Crystal record: CoBi2MnO6 (C2/c)

The starting structure is Materials Project mp-545769.

VASP relaxed the atoms and the lattice in PBE+U, with PBE PAW potentials (O, Mn_pv, Co, Bi), a 520 eV cutoff, Gaussian smearing of 0.05 eV, U = 3.9 eV on Mn d, U = 3.32 eV on Co d and 5×5×3 k-points along the computed cell's own vectors. r2SCAN was run once at that geometry, with no U, from the same starting spins. The spins are collinear and spin–orbit coupling is left out, so no moment has an orbital part. An atom's moment is the part within a sphere round it, so the atoms' moments needn't add up to the cell's. In a test, such moments on V to Ni lay typically 0.2 to 0.4 μB from measured ordered moments. In a test, a search of spin orders like the one below ended with antiparallel spins for three in four known antiferromagnets, and with parallel ones for seven in eight ferromagnets.

Computing times, on virtual CPUs of a shared Intel Xeon server
Method | k-points | Work | Runs | Total CPU time
PBE+U (VASP) | 5×5×3 | 1 cell of 20 atoms, relaxed | 18 | 11 h
r2SCAN (VASP) | 5×5×3 | 1 cell of 20 atoms, fixed geometry | 1 | 70 min
A total includes any relaxation, mostly from another method's geometry, and further runs for band edges, spin states, other properties or references, whose cells and meshes can differ.

The PBE+U formation energy is against the pure elements, each relaxed by the same method but with no U on Mn or Co. It includes the fitted corrections of Wang et al. (2021) that the Materials Project uses: −0.687 eV for each O, −1.668 eV for each Mn and −1.638 eV for each Co. In a test on known compounds, such values lay typically 0.05 eV per atom from measured enthalpies, and over 0.18 in one case of ten. It doesn't show whether the crystal is stable against other compounds.

The crystal is monoclinic (C2/c). Its 20-atom cell in extended XYZ format, in Å:
20
Lattice="4.8142 -2.7499 0.0032 4.8142 2.7499 0.0032 -3.0395 0 9.258" pbc="T T T"
O 5.931 1.557 1.276
O 4.412 1.121 5.905
O 0.657 1.557 7.988
O 6.014 -1.197 0.839
O -1.653 0.282 7.692
O 4.494 -1.624 5.468
O 1.908 -0.353 6.198
O 4.681 -0.353 3.066
O 2.177 1.121 3.359
O 2.095 -1.624 3.797
O 8.242 0.282 1.573
O 0.575 -1.197 8.426
Mn 0.127 -0.036 6.945
Mn 6.461 -0.036 2.319
Co 4.814 -2.721 0.003
Co 3.294 -0.101 4.632
Bi 3.442 -0.189 8.093
Bi 3.147 -0.189 1.171
Bi 0.147 0.118 3.461
Bi 6.442 0.118 5.803

Spin moments in μB, in the same order of atoms:
PBE+U: −0.01 −0.01 −0.01 −0.01 −0.02 −0.01 −0.02 −0.02 −0.01 −0.01 −0.02 −0.01 3.31 3.31 2.63 2.63 0.03 0.03 0.03 0.03
r2SCAN: 0.03 0.03 0.03 0.04 0.03 0.04 0.03 0.03 0.03 0.04 0.03 0.04 3.05 3.05 2.59 2.59 0.03 0.03 0.03 0.03

Property | Method and value
Net spin moment of the 20-atom cell | PBE+U gives 12.00 μB, r2SCAN gives 12.00 μB
Formation energy | PBE+U gives −1.643 eV/atom
Volume | PBE+U gives 12.26 Å³ per atom

In PBE+U the state given has parallel spins, and a gap at the computed k-points. Its spins started with sizes of 5 μB on Mn and 4 μB on Co. The crystal was first relaxed from a start with parallel spins, and two other patterns of signs were then tried at that geometry. The first state is the one given. The nearest other had antiparallel spins that don't cancel, with a net moment of 6.00 μB for this cell, and lay 39 meV per atom of Co or Mn above it. An order that wasn't tried may lie lower. The same was done from low starting moments on Co, which ended 50 meV per atom higher, with up to 0.2 μB on Co. The relaxation kept the symmetry of the atoms and their starting spins. Any distortions of under 0.02 Å were then averaged out. The crystal started in the space group C2 and ended in C2/c.